Relaxed structures: Sr2Pd4CuGe3

In Sr2Pd4CuGe3, one Pd atom in 12 (site 2 of 3) was replaced by Fe, Ag or Au. All runs used one cell of 30 atoms, in which the atoms and the lattice relaxed.

Sr2Pd4CuGe3 (C222), relaxed in r2SCAN:
{"group": "C222", "cell": {"a": 6.181, "b": 6.213, "c": 10.118}, "sites": [["Cu", "2c", 0, 0.5, 0.5], ["Ge", "2d", 0, 0, 0.5], ["Ge", "4k", 0.25, 0.25, 0.1246], ["Pd", "2a", 0, 0, 0], ["Pd", "2b", 0, 0.5, 0], ["Pd", "4k", 0.25, 0.25, 0.3728], ["Sr", "4k", 0.25, 0.25, 0.7439]]}

Sr2Pd4CuGe3 (C222), relaxed in PBEsol:
{"group": "C222", "cell": {"a": 6.091, "b": 6.128, "c": 10.157}, "sites": [["Cu", "2c", 0, 0.5, 0.5], ["Ge", "2d", 0, 0, 0.5], ["Ge", "4k", 0.25, 0.25, 0.1262], ["Pd", "2a", 0, 0, 0], ["Pd", "2b", 0, 0.5, 0], ["Pd", "4k", 0.25, 0.25, 0.3712], ["Sr", "4k", 0.25, 0.25, 0.7434]]}

Sr2Pd4CuGe3 (C222), relaxed in HSE12:
{"group": "C222", "cell": {"a": 6.267, "b": 6.294, "c": 9.91}, "sites": [["Cu", "2c", 0, 0.5, 0.5], ["Ge", "2d", 0, 0, 0.5], ["Ge", "4k", 0.25, 0.25, 0.8809], ["Pd", "2a", 0, 0, 0], ["Pd", "2b", 0, 0.5, 0], ["Pd", "4k", 0.25, 0.25, 0.6292], ["Sr", "4k", 0.25, 0.25, 0.2562]]}

Sr2Pd4CuGe3 (C222), relaxed in HSE06:
{"group": "C222", "cell": {"a": 6.261, "b": 6.265, "c": 9.986}, "sites": [["Cu", "2c", 0, 0.5, 0.5], ["Ge", "2d", 0, 0, 0.5], ["Ge", "4k", 0.25, 0.25, 0.8795], ["Pd", "2a", 0, 0, 0], ["Pd", "2b", 0, 0.5, 0], ["Pd", "4k", 0.25, 0.25, 0.629], ["Sr", "4k", 0.25, 0.25, 0.256]]}

Fe substituting for Pd (site 2 of 3) in Sr2Pd4CuGe3 (C222), 1 in 12, spin-polarized, relaxed in r2SCAN:
{"group": "C222", "cell": {"a": 6.179, "b": 18.347, "c": 10.215}, "sites": [["Cu", "2c", 0, 0.5, 0.5], ["Cu", "4h", 0, 0.1704, 0.5], ["Fe", "2b", 0, 0.5, 0], ["Ge", "2d", 0, 0, 0.5], ["Ge", "4h", 0, 0.3303, 0.5], ["Ge", "4k", 0.25, 0.25, 0.1208], ["Ge", "8l", 0.2388, 0.4206, 0.8733], ["Pd", "2a", 0, 0, 0], ["Pd", "4g", 0, 0.1631, 0], ["Pd", "4g", 0, 0.3327, 0], ["Pd", "4k", 0.25, 0.25, 0.3649], ["Pd", "8l", 0.2495, 0.0847, 0.6251], ["Sr", "4k", 0.25, 0.25, 0.749], ["Sr", "8l", 0.2465, 0.0836, 0.2577]]}

Fe substituting for Pd (site 2 of 3) in Sr2Pd4CuGe3 (C222), 1 in 12, spin-polarized, relaxed in PBEsol:
{"group": "C222", "cell": {"a": 6.087, "b": 18.04, "c": 10.246}, "sites": [["Cu", "2c", 0, 0.5, 0.5], ["Cu", "4h", 0, 0.1684, 0.5], ["Fe", "2b", 0, 0.5, 0], ["Ge", "2d", 0, 0, 0.5], ["Ge", "4h", 0, 0.332, 0.5], ["Ge", "4k", 0.25, 0.25, 0.1246], ["Ge", "8l", 0.2348, 0.4215, 0.8746], ["Pd", "2a", 0, 0, 0], ["Pd", "4g", 0, 0.1635, 0], ["Pd", "4g", 0, 0.3324, 0], ["Pd", "4k", 0.25, 0.25, 0.3665], ["Pd", "8l", 0.2495, 0.0841, 0.6296], ["Sr", "4k", 0.25, 0.25, 0.7474], ["Sr", "8l", 0.2462, 0.0835, 0.2572]]}

Ag substituting for Pd (site 2 of 3) in Sr2Pd4CuGe3 (C222), 1 in 12, relaxed in r2SCAN:
{"group": "C222", "cell": {"a": 6.183, "b": 18.519, "c": 10.24}, "sites": [["Ag", "2b", 0, 0.5, 0], ["Cu", "2c", 0, 0.5, 0.5], ["Cu", "4h", 0, 0.1747, 0.5], ["Ge", "2d", 0, 0, 0.5], ["Ge", "4h", 0, 0.3266, 0.5], ["Ge", "4k", 0.25, 0.25, 0.1155], ["Ge", "8l", 0.2398, 0.0836, 0.8653], ["Pd", "2a", 0, 0, 0], ["Pd", "4g", 0, 0.1638, 0], ["Pd", "4g", 0, 0.3375, 0], ["Pd", "4k", 0.25, 0.25, 0.3584], ["Pd", "8l", 0.2488, 0.0863, 0.6188], ["Sr", "4k", 0.25, 0.25, 0.7497], ["Sr", "8l", 0.2469, 0.4164, 0.2601]]}

Ag substituting for Pd (site 2 of 3) in Sr2Pd4CuGe3 (C222), 1 in 12, relaxed in PBEsol:
{"group": "C222", "cell": {"a": 6.118, "b": 18.29, "c": 10.222}, "sites": [["Ag", "2b", 0, 0.5, 0], ["Cu", "2c", 0, 0.5, 0.5], ["Cu", "4h", 0, 0.1721, 0.5], ["Ge", "2d", 0, 0, 0.5], ["Ge", "4h", 0, 0.3286, 0.5], ["Ge", "4k", 0.25, 0.25, 0.1202], ["Ge", "8l", 0.241, 0.0842, 0.8662], ["Pd", "2a", 0, 0, 0], ["Pd", "4g", 0, 0.165, 0], ["Pd", "4g", 0, 0.336, 0], ["Pd", "4k", 0.25, 0.25, 0.3621], ["Pd", "8l", 0.2492, 0.0854, 0.6222], ["Sr", "4k", 0.25, 0.25, 0.7472], ["Sr", "8l", 0.2474, 0.4165, 0.2596]]}

Au substituting for Pd (site 2 of 3) in Sr2Pd4CuGe3 (C222), 1 in 12, relaxed in r2SCAN:
{"group": "C222", "cell": {"a": 6.197, "b": 18.534, "c": 10.208}, "sites": [["Au", "2b", 0, 0.5, 0], ["Cu", "2c", 0, 0.5, 0.5], ["Cu", "4h", 0, 0.1711, 0.5], ["Ge", "2d", 0, 0, 0.5], ["Ge", "4h", 0, 0.3298, 0.5], ["Ge", "4k", 0.25, 0.25, 0.1211], ["Ge", "8l", 0.2433, 0.0843, 0.8687], ["Pd", "2a", 0, 0, 0], ["Pd", "4g", 0, 0.1652, 0], ["Pd", "4g", 0, 0.3337, 0], ["Pd", "4k", 0.25, 0.25, 0.3656], ["Pd", "8l", 0.2491, 0.085, 0.622], ["Sr", "4k", 0.25, 0.25, 0.7466], ["Sr", "8l", 0.2476, 0.4168, 0.2581]]}

Au substituting for Pd (site 2 of 3) in Sr2Pd4CuGe3 (C222), 1 in 12, relaxed in PBEsol:
{"group": "C222", "cell": {"a": 6.129, "b": 18.306, "c": 10.199}, "sites": [["Au", "2b", 0, 0.5, 0], ["Cu", "2c", 0, 0.5, 0.5], ["Cu", "4h", 0, 0.17, 0.5], ["Ge", "2d", 0, 0, 0.5], ["Ge", "4h", 0, 0.3306, 0.5], ["Ge", "4k", 0.25, 0.25, 0.1236], ["Ge", "8l", 0.2432, 0.0846, 0.8683], ["Pd", "2a", 0, 0, 0], ["Pd", "4g", 0, 0.1658, 0], ["Pd", "4g", 0, 0.3335, 0], ["Pd", "4k", 0.25, 0.25, 0.3664], ["Pd", "8l", 0.2492, 0.0846, 0.6241], ["Sr", "4k", 0.25, 0.25, 0.7454], ["Sr", "8l", 0.2477, 0.4168, 0.2583]]}

Au substituting for Pd (site 2 of 3) in Sr2Pd4CuGe3 (C222), 1 in 12, relaxed in HSE12:
{"group": "C222", "cell": {"a": 6.082, "b": 18.98, "c": 10.17}, "sites": [["Au", "2b", 0, 0.5, 0], ["Cu", "2c", 0, 0.5, 0.5], ["Cu", "4h", 0, 0.1847, 0.5], ["Ge", "2d", 0, 0, 0.5], ["Ge", "4h", 0, 0.321, 0.5], ["Ge", "4k", 0.25, 0.25, 0.0884], ["Ge", "8l", 0.2407, 0.0785, 0.8611], ["Pd", "2a", 0, 0, 0], ["Pd", "4g", 0, 0.1545, 0], ["Pd", "4g", 0, 0.3463, 0], ["Pd", "4k", 0.25, 0.25, 0.333], ["Pd", "8l", 0.2463, 0.0898, 0.6127], ["Sr", "4k", 0.25, 0.25, 0.7572], ["Sr", "8l", 0.2469, 0.4147, 0.2632]]}

Au substituting for Pd (site 2 of 3) in Sr2Pd4CuGe3 (C222), 1 in 12, relaxed in HSE06:
{"group": "C222", "cell": {"a": 6.103, "b": 18.953, "c": 10.182}, "sites": [["Au", "2b", 0, 0.5, 0], ["Cu", "2c", 0, 0.5, 0.5], ["Cu", "4h", 0, 0.1834, 0.5], ["Ge", "2d", 0, 0, 0.5], ["Ge", "4h", 0, 0.3215, 0.5], ["Ge", "4k", 0.25, 0.25, 0.0925], ["Ge", "8l", 0.2411, 0.0791, 0.8616], ["Pd", "2a", 0, 0, 0], ["Pd", "4g", 0, 0.1554, 0], ["Pd", "4g", 0, 0.345, 0], ["Pd", "4k", 0.25, 0.25, 0.3367], ["Pd", "8l", 0.2469, 0.0894, 0.6135], ["Sr", "4k", 0.25, 0.25, 0.7567], ["Sr", "8l", 0.247, 0.415, 0.2629]]}
